Relaxed structures: B2NP

Biaxial strain was applied to B2NP in the (0001) plane. Positive strain is tensile. Indices refer to the conventional cell of the ordered crystal (P3m1). The atoms and the rest of the lattice relaxed, so that the only stress is the imposed one.

B2NP (P3m1), -1.5% biaxial strain in the (0001) plane, relaxed in PBEsol (VASP):
{"group": "P3m1", "cell": {"a": 2.833, "c": 4.868}, "sites": [["B", "1a", 0, 0, 0.0421], ["B", "1b", "1/3", "2/3", 0.4673], ["N", "1a", 0, 0, 0.3677], ["P", "1b", "1/3", "2/3", 0.8729]]}

B2NP (P3m1), -1.5% biaxial strain in the (0001) plane, relaxed in PBE (GPAW):
{"group": "P3m1", "cell": {"a": 2.854, "c": 4.887}, "sites": [["B", "1a", 0, 0, 0.0405], ["B", "1b", "1/3", "2/3", 0.4679], ["N", "1a", 0, 0, 0.3675], ["P", "1b", "1/3", "2/3", 0.8741]]}

B2NP (P3m1), -0.75% biaxial strain in the (0001) plane, relaxed in PBEsol (VASP):
{"group": "P3m1", "cell": {"a": 2.855, "c": 4.859}, "sites": [["B", "1a", 0, 0, 0.0406], ["B", "1b", "1/3", "2/3", 0.4675], ["N", "1a", 0, 0, 0.3678], ["P", "1b", "1/3", "2/3", 0.874]]}

B2NP (P3m1), -0.75% biaxial strain in the (0001) plane, relaxed in PBE (GPAW):
{"group": "P3m1", "cell": {"a": 2.876, "c": 4.88}, "sites": [["B", "1a", 0, 0, 0.0397], ["B", "1b", "1/3", "2/3", 0.4683], ["N", "1a", 0, 0, 0.3674], ["P", "1b", "1/3", "2/3", 0.8746]]}

B2NP (P3m1), +0.75% biaxial strain in the (0001) plane, relaxed in PBEsol (VASP):
{"group": "P3m1", "cell": {"a": 2.898, "c": 4.846}, "sites": [["B", "1a", 0, 0, 0.0391], ["B", "1b", "1/3", "2/3", 0.4682], ["N", "1a", 0, 0, 0.3676], ["P", "1b", "1/3", "2/3", 0.8751]]}

B2NP (P3m1), +0.75% biaxial strain in the (0001) plane, relaxed in PBE (GPAW):
{"group": "P3m1", "cell": {"a": 2.92, "c": 4.867}, "sites": [["B", "1a", 0, 0, 0.0381], ["B", "1b", "1/3", "2/3", 0.4691], ["N", "1a", 0, 0, 0.3671], ["P", "1b", "1/3", "2/3", 0.8757]]}

B2NP (P3m1), +1.5% biaxial strain in the (0001) plane, relaxed in PBEsol (VASP):
{"group": "P3m1", "cell": {"a": 2.919, "c": 4.84}, "sites": [["B", "1a", 0, 0, 0.0383], ["B", "1b", "1/3", "2/3", 0.4686], ["N", "1a", 0, 0, 0.3675], ["P", "1b", "1/3", "2/3", 0.8757]]}

B2NP (P3m1), +1.5% biaxial strain in the (0001) plane, relaxed in PBE (GPAW):
{"group": "P3m1", "cell": {"a": 2.941, "c": 4.861}, "sites": [["B", "1a", 0, 0, 0.0374], ["B", "1b", "1/3", "2/3", 0.4695], ["N", "1a", 0, 0, 0.3669], ["P", "1b", "1/3", "2/3", 0.8762]]}

B2NP (P3m1), +1.5% biaxial strain in the (0001) plane, other dimensions held, relaxed in PBEsol (VASP):
{"group": "P3m1", "cell": {"a": 2.919, "c": 4.853}, "sites": [["B", "1a", 0, 0, 0.0384], ["B", "1b", "1/3", "2/3", 0.4686], ["N", "1a", 0, 0, 0.3673], ["P", "1b", "1/3", "2/3", 0.8757]]}

B2NP (P3m1), +1.5% biaxial strain in the (0001) plane, other dimensions held, relaxed in PBE (GPAW):
{"group": "P3m1", "cell": {"a": 2.941, "c": 4.874}, "sites": [["B", "1a", 0, 0, 0.0375], ["B", "1b", "1/3", "2/3", 0.4695], ["N", "1a", 0, 0, 0.3667], ["P", "1b", "1/3", "2/3", 0.8763]]}
